Relaxed structures: TiFe2Al

One point defect at a time was put into TiFe2Al: Ti vacancy; Fe vacancy; O interstitial. The perfect cell has 32 atoms. Its lattice was held, and the atoms relaxed.

TiFe2Al (P4/mmm), spin-polarized, relaxed in r2SCAN:
{"group": "P4/mmm", "cell": {"a": 4.076, "c": 2.929}, "sites": [["Al", "1c", 0.5, 0.5, 0], ["Fe", "2e", 0, 0.5, 0.5], ["Ti", "1a", 0, 0, 0]]}

A neutral Ti vacancy in TiFe2Al (P4/mmm), 32-atom cell, spin-polarized, relaxed in r2SCAN (doubtful):
{"group": "I4/mmm", "cell": {"a": 8.152, "c": 11.717}, "sites": [["Al", "8f", 0.25, 0.25, 0.25], ["Al", "8h", 0.2372, 0.2372, 0.5], ["Fe", "16n", 0, 0.2236, 0.1126], ["Fe", "16n", 0, 0.2548, 0.3734], ["Ti", "2b", 0, 0, 0.5], ["Ti", "4c", 0, 0.5, 0], ["Ti", "4d", 0, 0.5, 0.25], ["Ti", "4e", 0, 0, 0.2612]]}

A neutral Ti vacancy in TiFe2Al (P4/mmm), 32-atom cell, spin-polarized, relaxed in PBEsol:
{"group": "I4/mmm", "cell": {"a": 8.082, "c": 11.672}, "sites": [["Al", "8f", 0.25, 0.25, 0.25], ["Al", "8h", 0.2455, 0.2455, 0.5], ["Fe", "16n", 0, 0.2353, 0.1178], ["Fe", "16n", 0, 0.2518, 0.3743], ["Ti", "2b", 0, 0, 0.5], ["Ti", "4c", 0, 0.5, 0], ["Ti", "4d", 0, 0.5, 0.25], ["Ti", "4e", 0, 0, 0.2518]]}

A neutral Fe vacancy in TiFe2Al (P4/mmm), 32-atom cell, spin-polarized, relaxed in r2SCAN (doubtful):
{"group": "Immm", "cell": {"a": 8.152, "b": 8.152, "c": 11.717}, "sites": [["Al", "8l", 0, 0.2507, 0.1206], ["Al", "8l", 0, 0.2591, 0.3743], ["Fe", "2b", 0, 0.5, 0.5], ["Fe", "2c", 0, 0, 0.5], ["Fe", "2d", 0, 0.5, 0], ["Fe", "4i", 0, 0, 0.2545], ["Fe", "4j", 0, 0.5, 0.2504], ["Fe", "8k", 0.25, 0.25, 0.25], ["Fe", "8n", 0.244, 0.2445, 0.5], ["Ti", "8m", 0.2453, 0.5, 0.126], ["Ti", "8m", 0.247, 0, 0.1215]]}

A neutral Fe vacancy in TiFe2Al (P4/mmm), 32-atom cell, spin-polarized, relaxed in PBEsol:
{"group": "Immm", "cell": {"a": 8.082, "b": 8.082, "c": 11.672}, "sites": [["Al", "8l", 0, 0.2489, 0.1238], ["Al", "8l", 0, 0.2532, 0.3735], ["Fe", "2b", 0, 0.5, 0.5], ["Fe", "2c", 0, 0, 0.5], ["Fe", "2d", 0, 0.5, 0], ["Fe", "4i", 0, 0, 0.2528], ["Fe", "4j", 0, 0.5, 0.2513], ["Fe", "8k", 0.25, 0.25, 0.25], ["Fe", "8n", 0.2462, 0.246, 0.5], ["Ti", "8m", 0.2466, 0, 0.1232], ["Ti", "8m", 0.2486, 0.5, 0.1265]]}

A neutral O interstitial in TiFe2Al (P4/mmm), 32-atom cell, spin-polarized, relaxed in r2SCAN:
{"group": "I4/mmm", "cell": {"a": 8.152, "c": 11.717}, "sites": [["Al", "16m", 0.2487, 0.2487, 0.3692], ["Fe", "8i", 0, 0.2487, 0], ["Fe", "8j", 0, 0.2537, 0.5], ["Fe", "16n", 0, 0.2527, 0.2529], ["O", "2a", 0, 0, 0], ["Ti", "4e", 0, 0, 0.1555], ["Ti", "4e", 0, 0, 0.3817], ["Ti", "8g", 0, 0.5, 0.1258]]}

A neutral O interstitial in TiFe2Al (P4/mmm), 32-atom cell, spin-polarized, relaxed in PBEsol:
{"group": "I4/mmm", "cell": {"a": 8.082, "c": 11.672}, "sites": [["Al", "16m", 0.2494, 0.2494, 0.3734], ["Fe", "8i", 0, 0.2445, 0], ["Fe", "8j", 0, 0.2532, 0.5], ["Fe", "16n", 0, 0.2542, 0.2532], ["O", "2a", 0, 0, 0], ["Ti", "4e", 0, 0, 0.1572], ["Ti", "4e", 0, 0, 0.3829], ["Ti", "8g", 0, 0.5, 0.1243]]}
